Relaxed structures: IO2F

In IO2F, a fraction x of the I atoms was replaced by Nb. Every composition used one cell of 8 atoms with 2 of these sites, and the atoms and the lattice relaxed.

IO2F (Cc), relaxed in SCAN+rVV10 (VASP):
{"group": "Cc", "cell": {"a": 7.986, "b": 5.541, "c": 5.605, "beta": 105.43}, "sites": [["F", "4a", 0.4104, 0.1179, 0.7677], ["I", "4a", 0.4873, 0.2834, 0.4966], ["O", "4a", 0.0647, 0.0403, 0.7126], ["O", "4a", 0.1883, 0.3678, 0.0682]]}

IO2F (Cc), relaxed in optB88-vdW (SIESTA):
{"group": "Cc", "cell": {"a": 8.468, "b": 5.198, "c": 5.872, "beta": 112.73}, "sites": [["F", "4a", 0.1072, 0.3911, 0.7543], ["I", "4a", 0.0124, 0.2265, 0.0244], ["O", "4a", 0.3081, 0.0925, 0.3967], ["O", "4a", 0.4216, 0.4293, 0.7795]]}

NbIO4F2 (P1), relaxed in r2SCAN+D3(BJ) (our DFT code):
8
Lattice="1.8042 -4.0709 -2.5908 1.8162 -4.2706 2.8942 -5.4469 0.6647 -0.0186" pbc="T T T"
O -1.834 -3.956 -2.261
Nb -3.485 -3.44 -1.229
O 1.648 -5.645 -0.484
F 0.432 -3.186 -0.461
F -2.489 -2.812 0.32
O -1.101 -5.619 1.008
I -0.725 -4.03 1.748
O 0.847 -4.474 2.588

NbIO4F2 (P1), relaxed in SCAN+rVV10 (VASP):
8
Lattice="1.8142 -4.0266 -2.577 1.8262 -4.1715 2.7955 -5.4577 0.6614 -0.0117" pbc="T T T"
O -1.825 -3.914 -2.243
Nb -3.478 -3.389 -1.261
O 1.657 -5.587 -0.494
F 0.448 -3.122 -0.467
F -2.5 -2.761 0.325
O -1.095 -5.505 0.908
I -0.721 -3.897 1.637
O 0.849 -4.383 2.488

NbIO4F2 (P1), relaxed in HSE06+D3(BJ) (our DFT code):
8
Lattice="1.8109 -4.0958 -2.6155 1.8209 -4.279 2.8922 -5.43 0.6826 -0.0141" pbc="T T T"
O -1.827 -3.931 -2.307
Nb -3.462 -3.443 -1.248
O 1.668 -5.665 -0.546
F 0.45 -3.236 -0.457
F -2.461 -2.855 0.301
O -1.082 -5.62 1.039
I -0.714 -4.03 1.749
O 0.839 -4.451 2.602

NbIO4F2 (P1), relaxed in optB88-vdW (SIESTA):
8
Lattice="1.8309 -3.9953 -2.5682 1.8399 -4.082 2.6941 -5.5638 0.625 -0.002" pbc="T T T"
O -1.87 -3.979 -2.124
Nb -3.557 -3.381 -1.267
F 0.424 -3.025 -0.539
O 1.649 -5.539 -0.419
F -2.616 -2.654 0.348
O -1.17 -5.44 0.674
I -0.758 -3.797 1.522
O 0.932 -4.373 2.34

NbO2F (Cc), relaxed in rVV10 (our DFT code):
{"group": "Cc", "cell": {"a": 9.28, "b": 5.478, "c": 5.598, "beta": 124.93}, "sites": [["F", "4a", 0.4284, 0.0411, 0.696], ["Nb", "4a", 0.4887, 0.2744, 0.4539], ["O", "4a", 0.0123, 0.0456, 0.6911], ["O", "4a", 0.2213, 0.3243, 0.2041]]}

NbO2F (Cc), relaxed in r2SCAN+D3(BJ) (our DFT code):
{"group": "Cc", "cell": {"a": 9.171, "b": 5.419, "c": 5.537, "beta": 124.97}, "sites": [["F", "4a", 0.4286, 0.0397, 0.6952], ["Nb", "4a", 0.4885, 0.2747, 0.4532], ["O", "4a", 0.0125, 0.0465, 0.6906], ["O", "4a", 0.2211, 0.3246, 0.2062]]}

NbO2F (Cc), relaxed in SCAN+rVV10 (VASP):
{"group": "Cc", "cell": {"a": 9.098, "b": 5.374, "c": 5.519, "beta": 124.74}, "sites": [["F", "4a", 0.4247, 0.0429, 0.6942], ["Nb", "4a", 0.4892, 0.2745, 0.4538], ["O", "4a", 0.016, 0.05, 0.6906], ["O", "4a", 0.2209, 0.3313, 0.2064]]}

NbO2F (Cc), relaxed in HSE06+D3(BJ) (our DFT code):
{"group": "Cc", "cell": {"a": 9.249, "b": 5.444, "c": 5.518, "beta": 125.15}, "sites": [["F", "4a", 0.4362, 0.0355, 0.6976], ["Nb", "4a", 0.4903, 0.2752, 0.4575], ["O", "4a", 0.0036, 0.0411, 0.6873], ["O", "4a", 0.2206, 0.3091, 0.2027]]}

NbO2F (Cc), relaxed in optB88-vdW (SIESTA):
{"group": "Cc", "cell": {"a": 8.854, "b": 5.293, "c": 5.529, "beta": 123.84}, "sites": [["F", "4a", 0.4137, 0.058, 0.7014], ["Nb", "4a", 0.4837, 0.2759, 0.4422], ["O", "4a", 0.0309, 0.0653, 0.6888], ["O", "4a", 0.2224, 0.3539, 0.2127]]}
